Orthorhombic ZrNi6Pt2 from first principles

This crystal was modelled from TiPt8 (I4/mmm) by replacing Ti by Zr, then replacing 75% of the Pt by Ni in an ordered pattern.

VASP relaxed the cell in r2SCAN, with PBE PAW potentials (Ni, Zr_sv, Pt), a 450 eV cutoff, Gaussian smearing of 0.1 eV. A copy was also relaxed with the machine-learned potential SevenNet-0.

Computing times, on virtual CPUs of a shared AMD EPYC server
Method | k-points | One run
r2SCAN (VASP) | 9×9×9 | not given
SevenNet-0 | n/a | under 1 s on 1 CPU
PBEsol+DMFT (w2dynamics) | 10×10×10 | 9.9 min on 16 CPUs
One run is the wall time to compute the 9-atom cell from scratch, at fixed geometry with those k-points, plus any analysis of its bands, orbitals and charges, which differs between methods. DMFT's k-points and times are for primitive cells, which can have fewer atoms, and one run covers its bands and all the iterations of its loop.

The properties listed below are for a state with no moment on Ni. The density of states is a broadened average over interpolated bands, and can be 20% or more from the value at the Fermi level itself.

data_ZrNi6Pt2
_symmetry_space_group_name_H-M 'Immm'
_symmetry_Int_Tables_number 71
_cell_length_a 3.585
_cell_length_b 7.852
_cell_length_c 8.1
_cell_angle_alpha 90
_cell_angle_beta 90
_cell_angle_gamma 90
loop_
_atom_site_label
_atom_site_fract_x
_atom_site_fract_y
_atom_site_fract_z
Zr1 0 0 0
Ni1 0 0.3254 0.3307
Pt1 0 0 0.3317
Ni2 0 0.3338 0

At 0 K, SevenNet-0 finds no imaginary vibration in a supercell of 72 atoms. Its r2SCAN energy of mixing from ZrPt8 and ZrNi8 in the I4/mmm structure is −22 meV/atom.

Property | r2SCAN | SevenNet-0
Formation energy (eV/atom) | −0.260 | −0.287
Volume per atom (Å³) | 12.67 | 12.94
Bulk modulus (GPa) | n/a | 190
Density of states within 0.4 eV of E_F (states/eV per atom) | 1.22 | n/a

It has no band gap in r2SCAN, and the states at the Fermi level are mainly Ni d. Dynamical mean-field theory (PBEsol+DMFT in w2dynamics; U = 8.5 eV and J = 0.93 eV on Ni d) describes the paramagnet at 600 K. Such results depend on U and J. The paramagnet is a Fermi liquid. It has a mass enhancement of 1.7 and no large unscreened d moment.